Relaxed structures: Ta5W4Pd

One point defect at a time was put into Ta5W4Pd: Ta vacancy (next to 4 Pd, 6 Ta and 4 W); W vacancy (8-fold site); Ta-on-W antisite (8-fold site). The perfect cell has 40 atoms. Its lattice was held, and the atoms relaxed.

Ta5W4Pd (P4/mmm), relaxed in PBEsol:
{"group": "P4/mmm", "cell": {"a": 3.229, "c": 15.844}, "sites": [["Pd", "1d", 0.5, 0.5, 0.5], ["Ta", "1a", 0, 0, 0], ["Ta", "2g", 0, 0, 0.2016], ["Ta", "2g", 0, 0, 0.3976], ["W", "2h", 0.5, 0.5, 0.1002], ["W", "2h", 0.5, 0.5, 0.303]]}

A neutral Ta vacancy (next to 4 Pd, 6 Ta and 4 W) in Ta5W4Pd (P4/mmm), 40-atom cell, relaxed in r2SCAN (doubtful: the result may have an error that comes from the set-up or the analysis):
{"group": "I4mm", "cell": {"a": 6.488, "c": 31.928}, "sites": [["Pd", "8c", 0.2381, 0.2381, 0.249], ["Ta", "2a", 0, 0, 0.0006], ["Ta", "2a", 0, 0, 0.1024], ["Ta", "2a", 0, 0, 0.3012], ["Ta", "2a", 0, 0, 0.3992], ["Ta", "2a", 0, 0, 0.5], ["Ta", "2a", 0, 0, 0.6004], ["Ta", "2a", 0, 0, 0.6965], ["Ta", "2a", 0, 0, 0.7976], ["Ta", "2a", 0, 0, 0.8988], ["Ta", "4b", 0, 0.5, 0.0005], ["Ta", "4b", 0, 0.5, 0.102], ["Ta", "4b", 0, 0.5, 0.1992], ["Ta", "4b", 0, 0.5, 0.3005], ["Ta", "4b", 0, 0.5, 0.399], ["W", "8c", 0.2479, 0.2479, 0.1525], ["W", "8c", 0.2497, 0.2497, 0.8479], ["W", "8c", 0.2497, 0.2497, 0.95], ["W", "8c", 0.25, 0.25, 0.0511]]}

A neutral Ta vacancy (next to 4 Pd, 6 Ta and 4 W) in Ta5W4Pd (P4/mmm), 40-atom cell, relaxed in PBEsol (doubtful: the result may have an error that comes from the set-up or the analysis):
{"group": "I4mm", "cell": {"a": 6.458, "c": 31.689}, "sites": [["Pd", "8c", 0.235, 0.235, 0.2485], ["Ta", "2a", 0, 0, 0.0005], ["Ta", "2a", 0, 0, 0.1024], ["Ta", "2a", 0, 0, 0.3012], ["Ta", "2a", 0, 0, 0.3991], ["Ta", "2a", 0, 0, 0.5001], ["Ta", "2a", 0, 0, 0.6009], ["Ta", "2a", 0, 0, 0.6975], ["Ta", "2a", 0, 0, 0.7969], ["Ta", "2a", 0, 0, 0.8987], ["Ta", "4b", 0, 0.5, 0.0006], ["Ta", "4b", 0, 0.5, 0.1022], ["Ta", "4b", 0, 0.5, 0.1996], ["Ta", "4b", 0, 0.5, 0.3001], ["Ta", "4b", 0, 0.5, 0.3989], ["W", "8c", 0.2478, 0.2478, 0.1526], ["W", "8c", 0.2495, 0.2495, 0.8479], ["W", "8c", 0.2497, 0.2497, 0.9501], ["W", "8c", 0.25, 0.25, 0.0512]]}

A neutral W vacancy (8-fold site) in Ta5W4Pd (P4/mmm), 40-atom cell, relaxed in r2SCAN:
{"group": "I4mm", "cell": {"a": 6.488, "c": 31.928}, "sites": [["Pd", "2a", 0, 0, 0.4996], ["Pd", "2a", 0, 0, 0.9999], ["Pd", "4b", 0, 0.5, 0.5], ["Ta", "8c", 0.2468, 0.2468, 0.3499], ["Ta", "8c", 0.2472, 0.2472, 0.2509], ["Ta", "8c", 0.2496, 0.2496, 0.5515], ["Ta", "8c", 0.2497, 0.2497, 0.9476], ["Ta", "8c", 0.2498, 0.2498, 0.6499], ["W", "2a", 0, 0, 0.0985], ["W", "2a", 0, 0, 0.1994], ["W", "2a", 0, 0, 0.4009], ["W", "2a", 0, 0, 0.5987], ["W", "2a", 0, 0, 0.7004], ["W", "2a", 0, 0, 0.8001], ["W", "2a", 0, 0, 0.9012], ["W", "4b", 0, 0.5, 0.0987], ["W", "4b", 0, 0.5, 0.201], ["W", "4b", 0, 0.5, 0.3002], ["W", "4b", 0, 0.5, 0.4009]]}

A neutral W vacancy (8-fold site) in Ta5W4Pd (P4/mmm), 40-atom cell, relaxed in PBEsol:
{"group": "I4mm", "cell": {"a": 6.458, "c": 31.689}, "sites": [["Pd", "2a", 0, 0, 0.4996], ["Pd", "2a", 0, 0, 0.9999], ["Pd", "4b", 0, 0.5, 0.4999], ["Ta", "8c", 0.2469, 0.2469, 0.3499], ["Ta", "8c", 0.2473, 0.2473, 0.2509], ["Ta", "8c", 0.2496, 0.2496, 0.5513], ["Ta", "8c", 0.2498, 0.2498, 0.9479], ["Ta", "8c", 0.2498, 0.2498, 0.6498], ["W", "2a", 0, 0, 0.0987], ["W", "2a", 0, 0, 0.1997], ["W", "2a", 0, 0, 0.4008], ["W", "2a", 0, 0, 0.5987], ["W", "2a", 0, 0, 0.7005], ["W", "2a", 0, 0, 0.8], ["W", "2a", 0, 0, 0.9011], ["W", "4b", 0, 0.5, 0.0988], ["W", "4b", 0, 0.5, 0.201], ["W", "4b", 0, 0.5, 0.3001], ["W", "4b", 0, 0.5, 0.4008]]}

A neutral Ta-on-W antisite (8-fold site) in Ta5W4Pd (P4/mmm), 40-atom cell, relaxed in r2SCAN:
{"group": "I4mm", "cell": {"a": 6.488, "c": 31.928}, "sites": [["Pd", "2a", 0, 0, 0.0001], ["Pd", "2a", 0, 0, 0.5], ["Pd", "4b", 0, 0.5, 0.0001], ["Ta", "2a", 0, 0, 0.2998], ["Ta", "8c", 0.2478, 0.2478, 0.7494], ["Ta", "8c", 0.2479, 0.2479, 0.8513], ["Ta", "8c", 0.2496, 0.2496, 0.4489], ["Ta", "8c", 0.2498, 0.2498, 0.5514], ["Ta", "8c", 0.2498, 0.2498, 0.149], ["W", "2a", 0, 0, 0.0985], ["W", "2a", 0, 0, 0.2002], ["W", "2a", 0, 0, 0.4013], ["W", "2a", 0, 0, 0.5982], ["W", "2a", 0, 0, 0.6995], ["W", "2a", 0, 0, 0.8001], ["W", "2a", 0, 0, 0.902], ["W", "4b", 0, 0.5, 0.0983], ["W", "4b", 0, 0.5, 0.1995], ["W", "4b", 0, 0.5, 0.3001], ["W", "4b", 0, 0.5, 0.402]]}

A neutral Ta-on-W antisite (8-fold site) in Ta5W4Pd (P4/mmm), 40-atom cell, relaxed in PBEsol:
{"group": "I4mm", "cell": {"a": 6.458, "c": 31.689}, "sites": [["Pd", "2a", 0, 0, 0], ["Pd", "2a", 0, 0, 0.5001], ["Pd", "4b", 0, 0.5, 0.0001], ["Ta", "2a", 0, 0, 0.2999], ["Ta", "8c", 0.2481, 0.2481, 0.8514], ["Ta", "8c", 0.2481, 0.2481, 0.7495], ["Ta", "8c", 0.2496, 0.2496, 0.4491], ["Ta", "8c", 0.2498, 0.2498, 0.5511], ["Ta", "8c", 0.2499, 0.2499, 0.1489], ["W", "2a", 0, 0, 0.0985], ["W", "2a", 0, 0, 0.2001], ["W", "2a", 0, 0, 0.4014], ["W", "2a", 0, 0, 0.5983], ["W", "2a", 0, 0, 0.6996], ["W", "2a", 0, 0, 0.8], ["W", "2a", 0, 0, 0.9019], ["W", "4b", 0, 0.5, 0.0983], ["W", "4b", 0, 0.5, 0.1996], ["W", "4b", 0, 0.5, 0.3], ["W", "4b", 0, 0.5, 0.4019]]}
